Na2TaNbO6 (Amm2)

Na2TaNbO6 was modelled from Li2TaNbO6 (Amm2; itself made from LiTaO3 by substitution) by replacing Li by Na.

Method
The geometry is from PBEsol (Quantum ESPRESSO, 80 Ry cutoff) under symmetry constraints. Single-point runs followed with the hybrid HSE06@PBE (GPAW) and mBJ (VASP). Values from the machine-learned potential SevenNet-0 follow a separate relaxation.

Computing times, on virtual CPUs of a shared server
Method | k-points | One run
PBEsol (Quantum ESPRESSO) | 5×5×5 | 3.2 min on 4 CPUs
mBJ (VASP) | 5×5×5 | not given
HSE06@PBE (GPAW) | 3×3×3 | not given
SevenNet-0 | n/a | under 1 s on 1 CPU
One run is the wall time to compute the 10-atom cell from scratch, at fixed geometry with those k-points, plus any analysis of its bands, orbitals and charges, which differs between methods.

Structure
The crystal is orthorhombic (Amm2). Its primitive cell in fractional coordinates:
a, b, c = 5.669, 5.426, 5.426 Å; α, β, γ = 81.28°, 90°, 90°
Na 0.7498 0.4991 0.4991
Na 0.2502 0.4991 0.4991
O 0.5 0.2865 0.2865
O 0 0.7144 0.7144
O 0.7494 0.1771 0.8236
O 0.2506 0.8236 0.1771
O 0.7494 0.8236 0.1771
O 0.2506 0.1771 0.8236
Nb 0 0.9291 0.9291
Ta 0.5 0.0705 0.0705

Ta has 5 O at 1.78 to 1.97 Å; Nb has 5 O at 1.77 to 1.98 Å.

Properties
Band gap (eV): PBEsol gives 3.77, HSE06@PBE gives 5.81, mBJ gives 4.88
Formation energy (eV/atom): PBEsol gives −2.461, SevenNet-0 gives −2.430
Volume per atom (Å³): PBEsol gives 16.50, SevenNet-0 gives 17.23
Bulk modulus (GPa): SevenNet-0 gives 56
Highest TO phonon at Γ (cm⁻¹): SevenNet-0 gives 867

In PBEsol the gap is direct; the valence edge is mainly O p; the conduction edge is mainly Nb d.

Stability
At 0 K, PBEsol in the program VASP finds a vibration that is very soft or unstable.